Relaxed structures: V2MnFe

One point defect at a time was put into V2MnFe: Fe-on-V antisite; Mn vacancy. The perfect cell has 32 atoms. Its lattice was held, and the atoms relaxed.

A neutral Fe-on-V antisite in V2MnFe (P4/mmm), 32-atom cell, spin-polarized, relaxed in PBEsol:
{"group": "I4mm", "cell": {"a": 8.031, "c": 11.303}, "sites": [["Fe", "2a", 0, 0, 0.8762], ["Fe", "8d", 0, 0.2464, 0.4992], ["Fe", "8d", 0, 0.2533, 0.0016], ["Mn", "8d", 0, 0.2492, 0.2503], ["Mn", "8d", 0, 0.2522, 0.7494], ["V", "2a", 0, 0, 0.1212], ["V", "2a", 0, 0, 0.373], ["V", "2a", 0, 0, 0.6311], ["V", "4b", 0, 0.5, 0.1254], ["V", "4b", 0, 0.5, 0.3736], ["V", "8c", 0.246, 0.246, 0.8734], ["V", "8c", 0.2498, 0.2498, 0.6262]]}

A neutral Mn vacancy in V2MnFe (P4/mmm), 32-atom cell, spin-polarized, relaxed in PBEsol:
{"group": "I4/mmm", "cell": {"a": 8.031, "c": 11.303}, "sites": [["Fe", "4d", 0, 0.5, 0.25], ["Fe", "4e", 0, 0, 0.2472], ["Fe", "8f", 0.25, 0.25, 0.25], ["Mn", "2a", 0, 0, 0], ["Mn", "4c", 0, 0.5, 0], ["Mn", "8h", 0.2483, 0.2483, 0], ["V", "16n", 0, 0.2428, 0.3802], ["V", "16n", 0, 0.252, 0.1245]]}
